Relaxed structures: C8H7BrO2

Hydrostatic pressure was applied to C8H7BrO2. The atoms and the lattice relaxed at each pressure.

C8H7BrO2 (P-1), relaxed in rVV10 (our DFT code):
{"group": "P-1", "cell": {"a": 7.056, "b": 7.65, "c": 7.748, "alpha": 90.92, "beta": 105.45, "gamma": 111.0}, "sites": [["Br", "2i", 0.1323, 0.3455, 0.1025], ["C", "2i", 0.2656, 0.659, 0.6484], ["C", "2i", 0.2851, 0.7329, 0.4866], ["C", "2i", 0.2973, 0.0995, 0.7772], ["C", "2i", 0.3485, 0.249, 0.4343], ["C", "2i", 0.3708, 0.3173, 0.2734], ["C", "2i", 0.4372, 0.6357, 0.7689], ["C", "2i", 0.4797, 0.7782, 0.4424], ["C", "2i", 0.4989, 0.8537, 0.2715], ["H", "2i", 0.1157, 0.6232, 0.6798], ["H", "2i", 0.1632, 0.0002, 0.67], ["H", "2i", 0.1643, 0.8148, 0.2706], ["H", "2i", 0.1995, 0.2168, 0.4668], ["H", "2i", 0.2612, 0.2268, 0.7895], ["H", "2i", 0.3102, 0.0378, 0.9043], ["H", "2i", 0.4205, 0.5824, 0.8957], ["O", "2i", 0.1168, 0.7622, 0.3778], ["O", "2i", 0.3443, 0.8781, 0.1654]]}

C8H7BrO2 (P-1), relaxed in r2SCAN+D4 (our DFT code):
{"group": "P-1", "cell": {"a": 7.098, "b": 7.692, "c": 7.793, "alpha": 91.13, "beta": 105.87, "gamma": 110.85}, "sites": [["Br", "2i", 0.1415, 0.3463, 0.1081], ["C", "2i", 0.2659, 0.6625, 0.643], ["C", "2i", 0.2857, 0.7351, 0.4834], ["C", "2i", 0.3018, 0.1026, 0.7738], ["C", "2i", 0.3523, 0.2491, 0.4356], ["C", "2i", 0.3748, 0.3164, 0.2769], ["C", "2i", 0.4352, 0.6385, 0.7632], ["C", "2i", 0.4783, 0.7788, 0.4418], ["C", "2i", 0.497, 0.8529, 0.2728], ["H", "2i", 0.1175, 0.6281, 0.6727], ["H", "2i", 0.1689, 0.0045, 0.6671], ["H", "2i", 0.1697, 0.8156, 0.2698], ["H", "2i", 0.205, 0.2181, 0.4664], ["H", "2i", 0.2672, 0.2291, 0.7851], ["H", "2i", 0.3145, 0.0427, 0.8997], ["H", "2i", 0.4189, 0.5861, 0.8884], ["O", "2i", 0.1212, 0.7641, 0.3742], ["O", "2i", 0.3448, 0.8774, 0.1681]]}

C8H7BrO2 (P-1), relaxed in HSE06+D3(BJ) (our DFT code):
{"group": "P-1", "cell": {"a": 7.078, "b": 7.799, "c": 7.799, "alpha": 89.99, "beta": 69.24, "gamma": 74.64}, "sites": [["Br", "2i", 0.1463, 0.8872, 0.6513], ["C", "2i", 0.264, 0.3577, 0.3387], ["C", "2i", 0.2843, 0.5175, 0.2652], ["C", "2i", 0.3019, 0.2232, 0.8984], ["C", "2i", 0.3551, 0.5611, 0.7497], ["C", "2i", 0.3775, 0.7201, 0.6815], ["C", "2i", 0.4322, 0.2389, 0.3635], ["C", "2i", 0.4765, 0.5601, 0.222], ["C", "2i", 0.4962, 0.7297, 0.1469], ["H", "2i", 0.1156, 0.3268, 0.3734], ["H", "2i", 0.1683, 0.7299, 0.1846], ["H", "2i", 0.1715, 0.3279, 0.9942], ["H", "2i", 0.2076, 0.5291, 0.7811], ["H", "2i", 0.2658, 0.2131, 0.7745], ["H", "2i", 0.3135, 0.0972, 0.9591], ["H", "2i", 0.4147, 0.1137, 0.417], ["O", "2i", 0.1208, 0.6253, 0.2361], ["O", "2i", 0.3455, 0.8333, 0.1224]]}

C8H7BrO2 (P-1), at 2 GPa, relaxed in r2SCAN+D3(BJ) (our DFT code):
{"group": "P-1", "cell": {"a": 6.873, "b": 7.224, "c": 7.553, "alpha": 92.66, "beta": 105.12, "gamma": 111.21}, "sites": [["Br", "2i", 0.1245, 0.3386, 0.0954], ["C", "2i", 0.263, 0.659, 0.6516], ["C", "2i", 0.2837, 0.7322, 0.4873], ["C", "2i", 0.2905, 0.1014, 0.7778], ["C", "2i", 0.343, 0.248, 0.4312], ["C", "2i", 0.3657, 0.314, 0.267], ["C", "2i", 0.4385, 0.6393, 0.7755], ["C", "2i", 0.4822, 0.7775, 0.4435], ["C", "2i", 0.498, 0.1478, 0.7302], ["H", "2i", 0.1105, 0.6234, 0.6834], ["H", "2i", 0.1528, 0.997, 0.666], ["H", "2i", 0.1656, 0.815, 0.269], ["H", "2i", 0.192, 0.217, 0.465], ["H", "2i", 0.2578, 0.2375, 0.7912], ["H", "2i", 0.3011, 0.0385, 0.906], ["H", "2i", 0.4221, 0.5889, 0.9053], ["O", "2i", 0.1153, 0.7629, 0.3768], ["O", "2i", 0.3446, 0.8744, 0.1619]]}

C8H7BrO2 (P-1), at 2 GPa, relaxed in rVV10 (Quantum ESPRESSO):
{"group": "P-1", "cell": {"a": 6.87, "b": 7.208, "c": 7.578, "alpha": 92.22, "beta": 104.82, "gamma": 111.27}, "sites": [["Br", "2i", 0.1187, 0.3383, 0.0924], ["C", "2i", 0.2628, 0.657, 0.6546], ["C", "2i", 0.2831, 0.7309, 0.4891], ["C", "2i", 0.2883, 0.0997, 0.7796], ["C", "2i", 0.3411, 0.2482, 0.4311], ["C", "2i", 0.3637, 0.3144, 0.2655], ["C", "2i", 0.4392, 0.6371, 0.7783], ["C", "2i", 0.4826, 0.777, 0.4435], ["C", "2i", 0.4971, 0.1472, 0.7307], ["H", "2i", 0.1089, 0.6204, 0.6876], ["H", "2i", 0.149, 0.9945, 0.6683], ["H", "2i", 0.1637, 0.8161, 0.2689], ["H", "2i", 0.1884, 0.2162, 0.4657], ["H", "2i", 0.2547, 0.2371, 0.7933], ["H", "2i", 0.2986, 0.0352, 0.9088], ["H", "2i", 0.4221, 0.586, 0.9093], ["O", "2i", 0.1123, 0.7625, 0.379], ["O", "2i", 0.344, 0.8759, 0.1607]]}

C8H7BrO2 (P-1), at 2 GPa, relaxed in r2SCAN+D4 (our DFT code):
{"group": "P-1", "cell": {"a": 6.883, "b": 7.247, "c": 7.565, "alpha": 92.56, "beta": 105.21, "gamma": 111.24}, "sites": [["Br", "2i", 0.1261, 0.3404, 0.0964], ["C", "2i", 0.2628, 0.6595, 0.6506], ["C", "2i", 0.2837, 0.7325, 0.4866], ["C", "2i", 0.2905, 0.1013, 0.7771], ["C", "2i", 0.3437, 0.2483, 0.4317], ["C", "2i", 0.3666, 0.3142, 0.2678], ["C", "2i", 0.4377, 0.6388, 0.7744], ["C", "2i", 0.4818, 0.7776, 0.4432], ["C", "2i", 0.4981, 0.1475, 0.7301], ["H", "2i", 0.1105, 0.6242, 0.6821], ["H", "2i", 0.1528, 0.9974, 0.6652], ["H", "2i", 0.1661, 0.8154, 0.2685], ["H", "2i", 0.1927, 0.2174, 0.4649], ["H", "2i", 0.2581, 0.237, 0.7905], ["H", "2i", 0.3006, 0.0382, 0.905], ["H", "2i", 0.4211, 0.5883, 0.9039], ["O", "2i", 0.1155, 0.7631, 0.3759], ["O", "2i", 0.345, 0.8753, 0.162]]}

C8H7BrO2 (P-1), at 2 GPa, relaxed in HSE06+D3(BJ) (our DFT code):
{"group": "P-1", "cell": {"a": 6.855, "b": 7.289, "c": 7.558, "alpha": 91.91, "beta": 104.95, "gamma": 111.12}, "sites": [["Br", "2i", 0.1284, 0.3417, 0.0989], ["C", "2i", 0.2616, 0.6588, 0.6502], ["C", "2i", 0.2825, 0.7327, 0.4861], ["C", "2i", 0.2907, 0.1007, 0.7791], ["C", "2i", 0.3454, 0.2493, 0.4339], ["C", "2i", 0.3677, 0.3159, 0.2695], ["C", "2i", 0.436, 0.637, 0.7729], ["C", "2i", 0.4804, 0.7772, 0.442], ["C", "2i", 0.499, 0.1471, 0.7319], ["H", "2i", 0.109, 0.6231, 0.6825], ["H", "2i", 0.1543, 0.9982, 0.6683], ["H", "2i", 0.164, 0.8158, 0.2688], ["H", "2i", 0.194, 0.218, 0.4678], ["H", "2i", 0.2574, 0.2351, 0.7917], ["H", "2i", 0.3002, 0.0371, 0.9073], ["H", "2i", 0.4184, 0.5854, 0.9024], ["O", "2i", 0.1146, 0.7634, 0.3763], ["O", "2i", 0.3451, 0.8758, 0.1611]]}

C8H7BrO2 (P-1), at 4 GPa, relaxed in r2SCAN+D3(BJ) (our DFT code):
{"group": "P-1", "cell": {"a": 6.771, "b": 7.004, "c": 7.434, "alpha": 93.32, "beta": 104.82, "gamma": 111.45}, "sites": [["Br", "2i", 0.119, 0.337, 0.0905], ["C", "2i", 0.2603, 0.6578, 0.6544], ["C", "2i", 0.2818, 0.7311, 0.4879], ["C", "2i", 0.2842, 0.1004, 0.7784], ["C", "2i", 0.3402, 0.2481, 0.43], ["C", "2i", 0.3636, 0.3132, 0.2629], ["C", "2i", 0.4379, 0.639, 0.7805], ["C", "2i", 0.4828, 0.7766, 0.4433], ["C", "2i", 0.4955, 0.1472, 0.732], ["H", "2i", 0.1059, 0.6227, 0.687], ["H", "2i", 0.1442, 0.9937, 0.6633], ["H", "2i", 0.1644, 0.8169, 0.2673], ["H", "2i", 0.1874, 0.2181, 0.4648], ["H", "2i", 0.2538, 0.242, 0.7927], ["H", "2i", 0.2923, 0.0354, 0.9076], ["H", "2i", 0.4209, 0.5899, 0.9127], ["O", "2i", 0.1123, 0.7639, 0.3764], ["O", "2i", 0.3456, 0.8747, 0.1579]]}

C8H7BrO2 (P-1), at 4 GPa, relaxed in rVV10 (our DFT code):
{"group": "P-1", "cell": {"a": 6.783, "b": 7.017, "c": 7.479, "alpha": 92.9, "beta": 104.61, "gamma": 111.39}, "sites": [["Br", "2i", 0.1141, 0.3354, 0.0883], ["C", "2i", 0.2606, 0.6559, 0.6569], ["C", "2i", 0.2817, 0.7298, 0.49], ["C", "2i", 0.284, 0.1001, 0.7804], ["C", "2i", 0.3389, 0.248, 0.4297], ["C", "2i", 0.3619, 0.3134, 0.262], ["C", "2i", 0.4392, 0.6377, 0.7825], ["C", "2i", 0.4829, 0.7761, 0.4436], ["C", "2i", 0.4956, 0.1475, 0.7321], ["H", "2i", 0.1058, 0.6199, 0.6905], ["H", "2i", 0.1432, 0.9927, 0.667], ["H", "2i", 0.1601, 0.8169, 0.269], ["H", "2i", 0.1853, 0.2168, 0.4651], ["H", "2i", 0.2525, 0.242, 0.7944], ["H", "2i", 0.2933, 0.035, 0.9103], ["H", "2i", 0.422, 0.5881, 0.915], ["O", "2i", 0.1095, 0.7631, 0.3797], ["O", "2i", 0.3442, 0.8752, 0.1576]]}

C8H7BrO2 (P-1), at 4 GPa, relaxed in r2SCAN+D4 (our DFT code):
{"group": "P-1", "cell": {"a": 6.776, "b": 7.022, "c": 7.44, "alpha": 93.31, "beta": 104.91, "gamma": 111.42}, "sites": [["Br", "2i", 0.1199, 0.3383, 0.0911], ["C", "2i", 0.2603, 0.6581, 0.6537], ["C", "2i", 0.282, 0.7313, 0.4874], ["C", "2i", 0.2842, 0.1005, 0.778], ["C", "2i", 0.3404, 0.2484, 0.43], ["C", "2i", 0.364, 0.3136, 0.2633], ["C", "2i", 0.4377, 0.639, 0.7798], ["C", "2i", 0.4829, 0.7768, 0.4432], ["C", "2i", 0.4954, 0.1471, 0.7318], ["H", "2i", 0.106, 0.6232, 0.6859], ["H", "2i", 0.1442, 0.9945, 0.6625], ["H", "2i", 0.1648, 0.817, 0.2669], ["H", "2i", 0.1876, 0.2185, 0.4645], ["H", "2i", 0.2542, 0.2419, 0.7926], ["H", "2i", 0.2919, 0.0353, 0.9069], ["H", "2i", 0.4206, 0.5897, 0.9117], ["O", "2i", 0.1125, 0.7639, 0.3757], ["O", "2i", 0.3459, 0.8752, 0.1581]]}

C8H7BrO2 (P-1), at 6 GPa, relaxed in r2SCAN+D3(BJ) (our DFT code):
{"group": "P-1", "cell": {"a": 6.697, "b": 6.848, "c": 7.345, "alpha": 93.91, "beta": 104.6, "gamma": 111.54}, "sites": [["Br", "2i", 0.1148, 0.3355, 0.0869], ["C", "2i", 0.2582, 0.6566, 0.6564], ["C", "2i", 0.2801, 0.0996, 0.7787], ["C", "2i", 0.2805, 0.7302, 0.4884], ["C", "2i", 0.338, 0.2482, 0.4289], ["C", "2i", 0.362, 0.3128, 0.2598], ["C", "2i", 0.4375, 0.6389, 0.7841], ["C", "2i", 0.4834, 0.7762, 0.4434], ["C", "2i", 0.4938, 0.1467, 0.7331], ["H", "2i", 0.1025, 0.6219, 0.6895], ["H", "2i", 0.1384, 0.9917, 0.6608], ["H", "2i", 0.1637, 0.8185, 0.2664], ["H", "2i", 0.1841, 0.2188, 0.4646], ["H", "2i", 0.2517, 0.2455, 0.7942], ["H", "2i", 0.2863, 0.0331, 0.9085], ["H", "2i", 0.4201, 0.5907, 0.918], ["O", "2i", 0.1103, 0.7648, 0.3763], ["O", "2i", 0.3461, 0.8748, 0.1552]]}

C8H7BrO2 (P-1), at 6 GPa, relaxed in rVV10 (our DFT code):
{"group": "P-1", "cell": {"a": 6.714, "b": 6.872, "c": 7.389, "alpha": 93.51, "beta": 104.41, "gamma": 111.59}, "sites": [["Br", "2i", 0.1109, 0.3341, 0.0855], ["C", "2i", 0.2584, 0.655, 0.6585], ["C", "2i", 0.2801, 0.0997, 0.7812], ["C", "2i", 0.2801, 0.7291, 0.4901], ["C", "2i", 0.3372, 0.2482, 0.4293], ["C", "2i", 0.3606, 0.3129, 0.2595], ["C", "2i", 0.4384, 0.6374, 0.7855], ["C", "2i", 0.4831, 0.7755, 0.4431], ["C", "2i", 0.4939, 0.147, 0.7336], ["H", "2i", 0.1024, 0.6196, 0.6926], ["H", "2i", 0.1376, 0.9904, 0.6652], ["H", "2i", 0.1598, 0.8189, 0.2679], ["H", "2i", 0.1825, 0.2178, 0.4655], ["H", "2i", 0.2504, 0.2454, 0.7959], ["H", "2i", 0.2879, 0.0336, 0.912], ["H", "2i", 0.4207, 0.5885, 0.9195], ["O", "2i", 0.1077, 0.7644, 0.3793], ["O", "2i", 0.3449, 0.8755, 0.1546]]}

C8H7BrO2 (P-1), at 6 GPa, relaxed in r2SCAN+D4 (our DFT code):
{"group": "P-1", "cell": {"a": 6.702, "b": 6.859, "c": 7.35, "alpha": 93.87, "beta": 104.68, "gamma": 111.51}, "sites": [["Br", "2i", 0.1155, 0.3365, 0.0874], ["C", "2i", 0.2585, 0.6569, 0.6561], ["C", "2i", 0.2801, 0.0997, 0.7784], ["C", "2i", 0.2808, 0.7303, 0.4882], ["C", "2i", 0.3382, 0.2483, 0.4288], ["C", "2i", 0.3621, 0.313, 0.26], ["C", "2i", 0.4377, 0.6389, 0.7838], ["C", "2i", 0.4836, 0.7763, 0.4435], ["C", "2i", 0.4937, 0.1467, 0.7328], ["H", "2i", 0.1029, 0.6222, 0.6889], ["H", "2i", 0.1385, 0.9924, 0.6602], ["H", "2i", 0.1641, 0.8185, 0.2662], ["H", "2i", 0.1843, 0.219, 0.4643], ["H", "2i", 0.252, 0.2455, 0.7941], ["H", "2i", 0.2861, 0.0328, 0.9079], ["H", "2i", 0.4204, 0.5906, 0.9175], ["O", "2i", 0.1106, 0.7647, 0.3759], ["O", "2i", 0.3461, 0.8749, 0.1555]]}

C8H7BrO2 (P-1), at 6 GPa, relaxed in HSE06+D3(BJ) (our DFT code):
{"group": "P-1", "cell": {"a": 6.672, "b": 6.864, "c": 7.34, "alpha": 93.48, "beta": 104.51, "gamma": 111.4}, "sites": [["Br", "2i", 0.1164, 0.3372, 0.0887], ["C", "2i", 0.2579, 0.6564, 0.6561], ["C", "2i", 0.2798, 0.7307, 0.4882], ["C", "2i", 0.2805, 0.0993, 0.7799], ["C", "2i", 0.3389, 0.2488, 0.4301], ["C", "2i", 0.3622, 0.3143, 0.261], ["C", "2i", 0.4369, 0.6375, 0.7829], ["C", "2i", 0.4827, 0.7764, 0.4431], ["C", "2i", 0.4945, 0.1462, 0.7341], ["H", "2i", 0.1019, 0.6211, 0.6897], ["H", "2i", 0.1397, 0.9924, 0.6625], ["H", "2i", 0.1618, 0.819, 0.2671], ["H", "2i", 0.1846, 0.2189, 0.4664], ["H", "2i", 0.2518, 0.2446, 0.7951], ["H", "2i", 0.2862, 0.032, 0.9097], ["H", "2i", 0.419, 0.5882, 0.9165], ["O", "2i", 0.1098, 0.7651, 0.3769], ["O", "2i", 0.3459, 0.8755, 0.1552]]}

C8H7BrO2 (P-1), at 8 GPa, relaxed in r2SCAN+D3(BJ) (our DFT code):
{"group": "P-1", "cell": {"a": 6.641, "b": 6.719, "c": 7.276, "alpha": 94.35, "beta": 104.45, "gamma": 111.59}, "sites": [["Br", "2i", 0.1118, 0.3345, 0.0845], ["C", "2i", 0.2566, 0.6553, 0.658], ["C", "2i", 0.2774, 0.0992, 0.7792], ["C", "2i", 0.2794, 0.7294, 0.4888], ["C", "2i", 0.3365, 0.2484, 0.4282], ["C", "2i", 0.3607, 0.3126, 0.2575], ["C", "2i", 0.4375, 0.6386, 0.787], ["C", "2i", 0.4837, 0.7756, 0.4435], ["C", "2i", 0.4924, 0.1462, 0.7338], ["H", "2i", 0.1001, 0.6211, 0.6916], ["H", "2i", 0.1345, 0.99, 0.6594], ["H", "2i", 0.1632, 0.8193, 0.2655], ["H", "2i", 0.1818, 0.2195, 0.4647], ["H", "2i", 0.2505, 0.2487, 0.7952], ["H", "2i", 0.2825, 0.0316, 0.9096], ["H", "2i", 0.42, 0.5911, 0.9222], ["O", "2i", 0.1087, 0.765, 0.3761], ["O", "2i", 0.3461, 0.8748, 0.1533]]}

C8H7BrO2 (P-1), at 8 GPa, relaxed in rVV10 (our DFT code):
{"group": "P-1", "cell": {"a": 6.664, "b": 6.74, "c": 7.326, "alpha": 93.97, "beta": 104.28, "gamma": 111.6}, "sites": [["Br", "2i", 0.1081, 0.333, 0.083], ["C", "2i", 0.2571, 0.6543, 0.66], ["C", "2i", 0.277, 0.0991, 0.7807], ["C", "2i", 0.2794, 0.7283, 0.4905], ["C", "2i", 0.3356, 0.2479, 0.4276], ["C", "2i", 0.3595, 0.3122, 0.2567], ["C", "2i", 0.4385, 0.638, 0.7886], ["C", "2i", 0.4838, 0.7749, 0.4436], ["C", "2i", 0.4924, 0.147, 0.7339], ["H", "2i", 0.1005, 0.6196, 0.6945], ["H", "2i", 0.1335, 0.9897, 0.6621], ["H", "2i", 0.1593, 0.8195, 0.267], ["H", "2i", 0.1803, 0.2182, 0.4645], ["H", "2i", 0.2492, 0.2487, 0.797], ["H", "2i", 0.2828, 0.0308, 0.9114], ["H", "2i", 0.4208, 0.5903, 0.924], ["O", "2i", 0.1065, 0.7648, 0.3791], ["O", "2i", 0.3451, 0.8745, 0.1527]]}

C8H7BrO2 (P-1), at 8 GPa, relaxed in r2SCAN+D4 (our DFT code):
{"group": "P-1", "cell": {"a": 6.645, "b": 6.729, "c": 7.279, "alpha": 94.28, "beta": 104.5, "gamma": 111.56}, "sites": [["Br", "2i", 0.1123, 0.3353, 0.0847], ["C", "2i", 0.257, 0.6557, 0.658], ["C", "2i", 0.2771, 0.0991, 0.7786], ["C", "2i", 0.2796, 0.7294, 0.4888], ["C", "2i", 0.3365, 0.2483, 0.4278], ["C", "2i", 0.3608, 0.3125, 0.2573], ["C", "2i", 0.4376, 0.6388, 0.787], ["C", "2i", 0.4839, 0.7759, 0.4438], ["C", "2i", 0.4924, 0.1463, 0.7337], ["H", "2i", 0.1004, 0.6215, 0.6914], ["H", "2i", 0.1344, 0.9906, 0.6586], ["H", "2i", 0.1636, 0.8197, 0.2656], ["H", "2i", 0.1818, 0.2195, 0.4641], ["H", "2i", 0.2504, 0.2485, 0.7949], ["H", "2i", 0.2818, 0.0311, 0.9088], ["H", "2i", 0.4202, 0.5913, 0.9221], ["O", "2i", 0.109, 0.7652, 0.3761], ["O", "2i", 0.3463, 0.8748, 0.1533]]}
